Relaxed structures: Pb3SnS4

In Pb3SnS4, a fraction x of the S atoms was replaced by Se. Every composition used one cell of 8 atoms with 4 of these sites, and the atoms and the lattice relaxed.

Pb3SnS4 (C2/m), relaxed in LDA (VASP):
{"group": "C2/m", "cell": {"a": 13.629, "b": 4.113, "c": 7.117, "beta": 99.99}, "sites": [["Pb", "2b", 0, 0.5, 0], ["Pb", "4i", 0.2478, 0, 0.2501], ["S", "4i", 0.1215, 0.5, 0.3801], ["S", "4i", 0.124, 0, 0.8682], ["Sn", "2c", 0, 0, 0.5]]}

Pb3SnS4 (C2/m), relaxed in BEEF-vdW (VASP):
{"group": "C2/m", "cell": {"a": 14.12, "b": 4.258, "c": 7.374, "beta": 100.02}, "sites": [["Pb", "2b", 0, 0.5, 0], ["Pb", "4i", 0.2494, 0, 0.251], ["S", "4i", 0.1222, 0.5, 0.3787], ["S", "4i", 0.1242, 0, 0.87], ["Sn", "2c", 0, 0, 0.5]]}

Pb3SnS4 (C2/m), relaxed in r2SCAN+rVV10 (our DFT code):
{"group": "C2/m", "cell": {"a": 13.843, "b": 4.175, "c": 7.23, "beta": 100.02}, "sites": [["Pb", "2b", 0, 0.5, 0], ["Pb", "4i", 0.2486, 0, 0.2507], ["S", "4i", 0.1217, 0.5, 0.3796], ["S", "4i", 0.1241, 0, 0.8688], ["Sn", "2c", 0, 0, 0.5]]}

Pb3SnSeS3 (Cm), relaxed in r2SCAN (our DFT code):
{"group": "Cm", "cell": {"a": 14.073, "b": 4.227, "c": 7.377, "beta": 100.43}, "sites": [["Pb", "2a", 0.2462, 0, 0.2624], ["Pb", "2a", 0.2535, 0.5, 0.752], ["Pb", "2a", 0.4943, 0, 0.0168], ["S", "2a", 0.1254, 0.5, 0.3703], ["S", "2a", 0.3738, 0.5, 0.1197], ["S", "2a", 0.3851, 0, 0.6128], ["Se", "2a", 0.1256, 0, 0.8619], ["Sn", "2a", 0.4962, 0.5, 0.5042]]}

Pb3SnSeS3 (Cm), relaxed in r2SCAN+rVV10 (our DFT code):
{"group": "Cm", "cell": {"a": 13.97, "b": 4.208, "c": 7.295, "beta": 100.07}, "sites": [["Pb", "2a", 0.0049, 0.5, 0.9892], ["Pb", "2a", 0.2449, 0, 0.2518], ["Pb", "2a", 0.2526, 0.5, 0.7406], ["S", "2a", 0.1164, 0.5, 0.383], ["S", "2a", 0.1272, 0, 0.8749], ["S", "2a", 0.3769, 0, 0.625], ["Se", "2a", 0.375, 0.5, 0.1343], ["Sn", "2a", 0.002, 0, 0.5012]]}

Pb3SnSeS3 (Cm), relaxed in HISS (our DFT code):
{"group": "Cm", "cell": {"a": 14.023, "b": 4.204, "c": 7.415, "beta": 100.78}, "sites": [["Pb", "2a", 0.2466, 0, 0.2652], ["Pb", "2a", 0.2535, 0.5, 0.7559], ["Pb", "2a", 0.4946, 0, 0.0219], ["S", "2a", 0.1264, 0.5, 0.3656], ["S", "2a", 0.3729, 0.5, 0.1125], ["S", "2a", 0.3848, 0, 0.6101], ["Se", "2a", 0.1248, 0, 0.8584], ["Sn", "2a", 0.4964, 0.5, 0.5104]]}

Pb3SnSe2S2 (C2/m), relaxed in PBEsol (our DFT code):
{"group": "C2/m", "cell": {"a": 13.985, "b": 4.216, "c": 7.288, "beta": 99.95}, "sites": [["Pb", "2b", 0, 0.5, 0], ["Pb", "4i", 0.2439, 0, 0.2619], ["S", "4i", 0.1178, 0.5, 0.3792], ["Se", "4i", 0.1281, 0, 0.8698], ["Sn", "2c", 0, 0, 0.5]]}

Pb3SnSe2S2 (C2/m), relaxed in LDA (VASP):
{"group": "C2/m", "cell": {"a": 13.873, "b": 4.182, "c": 7.227, "beta": 99.94}, "sites": [["Pb", "2b", 0, 0.5, 0], ["Pb", "4i", 0.2438, 0, 0.2622], ["S", "4i", 0.1176, 0.5, 0.3793], ["Se", "4i", 0.1283, 0, 0.8697], ["Sn", "2c", 0, 0, 0.5]]}

Pb3SnSe2S2 (C2/m), relaxed in BEEF-vdW (VASP):
{"group": "C2/m", "cell": {"a": 14.382, "b": 4.336, "c": 7.506, "beta": 100.02}, "sites": [["Pb", "2b", 0, 0.5, 0], ["Pb", "4i", 0.2449, 0, 0.2615], ["S", "4i", 0.119, 0.5, 0.3782], ["Se", "4i", 0.1278, 0, 0.8709], ["Sn", "2c", 0, 0, 0.5]]}

Pb3SnSe2S2 (C2/m), relaxed in r2SCAN+rVV10 (our DFT code):
{"group": "C2/m", "cell": {"a": 14.083, "b": 4.246, "c": 7.34, "beta": 99.96}, "sites": [["Pb", "2b", 0, 0.5, 0], ["Pb", "4i", 0.2443, 0, 0.2615], ["S", "4i", 0.1179, 0.5, 0.3787], ["Se", "4i", 0.1281, 0, 0.8704], ["Sn", "2c", 0, 0, 0.5]]}

Pb3SnSe2S2 (C2/m), relaxed in HISS (our DFT code):
{"group": "C2/m", "cell": {"a": 14.11, "b": 4.253, "c": 7.362, "beta": 100.01}, "sites": [["Pb", "2b", 0, 0.5, 0], ["Pb", "4i", 0.245, 0, 0.2609], ["S", "4i", 0.1188, 0.5, 0.3783], ["Se", "4i", 0.1277, 0, 0.8709], ["Sn", "2c", 0, 0, 0.5]]}

Pb3SnSe3S (Cm), relaxed in r2SCAN (our DFT code):
{"group": "Cm", "cell": {"a": 14.326, "b": 4.303, "c": 7.495, "beta": 100.48}, "sites": [["Pb", "2a", 0.0015, 0.5, 0.9831], ["Pb", "2a", 0.2521, 0, 0.2509], ["Pb", "2a", 0.2591, 0.5, 0.7394], ["S", "2a", 0.3734, 0, 0.6294], ["Se", "2a", 0.115, 0.5, 0.3853], ["Se", "2a", 0.1254, 0, 0.8781], ["Se", "2a", 0.3737, 0.5, 0.1378], ["Sn", "2a", 0.4999, 0.5, 0.4961]]}

Pb3SnSe3S (Cm), relaxed in PBEsol (our DFT code):
{"group": "Cm", "cell": {"a": 14.1, "b": 4.251, "c": 7.358, "beta": 100.0}, "sites": [["Pb", "2a", 0.0007, 0.5, 0.0089], ["Pb", "2a", 0.2433, 0, 0.2565], ["Pb", "2a", 0.2519, 0.5, 0.7446], ["S", "2a", 0.1216, 0.5, 0.3782], ["Se", "2a", 0.1241, 0, 0.8673], ["Se", "2a", 0.3719, 0.5, 0.1286], ["Se", "2a", 0.3821, 0, 0.6194], ["Sn", "2a", 0.0045, 0, 0.4966]]}

Pb3SnSe3S (Cm), relaxed in r2SCAN+rVV10 (our DFT code):
{"group": "Cm", "cell": {"a": 14.204, "b": 4.281, "c": 7.415, "beta": 100.08}, "sites": [["Pb", "2a", 0.2426, 0, 0.2578], ["Pb", "2a", 0.2503, 0.5, 0.7459], ["Pb", "2a", 0.4997, 0, 0.0115], ["S", "2a", 0.1234, 0.5, 0.3755], ["Se", "2a", 0.1251, 0, 0.8659], ["Se", "2a", 0.3728, 0.5, 0.1261], ["Se", "2a", 0.3833, 0, 0.618], ["Sn", "2a", 0.0028, 0, 0.4993]]}

Pb3SnSe3S (Cm), relaxed in HISS (our DFT code):
{"group": "Cm", "cell": {"a": 14.252, "b": 4.283, "c": 7.518, "beta": 100.7}, "sites": [["Pb", "2a", 0.0007, 0.5, 0.9781], ["Pb", "2a", 0.2511, 0, 0.2469], ["Pb", "2a", 0.2579, 0.5, 0.7365], ["S", "2a", 0.3735, 0, 0.6342], ["Se", "2a", 0.1161, 0.5, 0.388], ["Se", "2a", 0.1268, 0, 0.8838], ["Se", "2a", 0.3751, 0.5, 0.1421], ["Sn", "2a", 0.4988, 0.5, 0.4904]]}

Pb3SnSe4 (C2/m), relaxed in LDA (VASP):
{"group": "C2/m", "cell": {"a": 14.101, "b": 4.249, "c": 7.361, "beta": 100.03}, "sites": [["Pb", "2b", 0, 0.5, 0], ["Pb", "4i", 0.2475, 0, 0.2497], ["Se", "4i", 0.1217, 0.5, 0.3799], ["Se", "4i", 0.1242, 0, 0.8686], ["Sn", "2c", 0, 0, 0.5]]}

Pb3SnSe4 (C2/m), relaxed in BEEF-vdW (VASP):
{"group": "C2/m", "cell": {"a": 14.641, "b": 4.414, "c": 7.645, "beta": 100.03}, "sites": [["Pb", "2b", 0, 0.5, 0], ["Pb", "4i", 0.2485, 0, 0.2502], ["Se", "4i", 0.1222, 0.5, 0.3786], ["Se", "4i", 0.1243, 0, 0.8702], ["Sn", "2c", 0, 0, 0.5]]}
